Crystal record: Lu6TaO12 (R-3)

Lu6TaO12 was built from Y6TaO12 (R-3) by replacing Y by Lu.

Structure relaxed by PBEsol in the program VASP. Relaxed separately: the machine-learned potential MACE-MPA-0.

Computing times, on virtual CPUs of a shared Intel Xeon server
Method | k-points | One run
PBEsol (VASP) | 5×5×5 | 2.2 min on 16 CPUs
r2SCAN (VASP) | 5×5×5 | 3.4 min on 12 CPUs
MACE-MPA-0 | n/a | 1 s on 1 CPU
One run is the wall time to compute the 19-atom cell from scratch, at fixed geometry with those k-points, plus any analysis of its bands, orbitals and charges, which differs between methods.

The density of states is a broadened average over interpolated bands, and can be 20% or more from the value at the Fermi level itself.

Property | Method and value
Formation energy (eV/atom) | PBEsol gives −3.436, MACE-MPA-0 gives −3.641
Volume per atom (Å³) | PBEsol gives 12.66, MACE-MPA-0 gives 12.86
Bulk modulus (GPa) | MACE-MPA-0 gives 156
Density of states within 0.4 eV of E_F (states/eV per atom) | PBEsol gives 0.49

It has no band gap in PBEsol, and the states at the Fermi level are mainly O p and Lu f. The hybrid HSE06 in the program VASP has no result, as it failed a test of convergence.

At 0 K, MACE-MPA-0 finds no imaginary vibration at the zone centre.

{"space_group": "R-3 (No. 148, hexagonal axes)", "abc_angstrom": [9.579, 9.579, 9.079], "angles": [90, 90, 120], "sites": [["O", "18f", 0.1866, 0.2206, 0.3986], ["O", "18f", 0.1942, 0.0378, 0.1138], ["Lu", "18f", 0.1201, 0.4074, 0.0194], ["Ta", "3a", 0, 0, 0]]}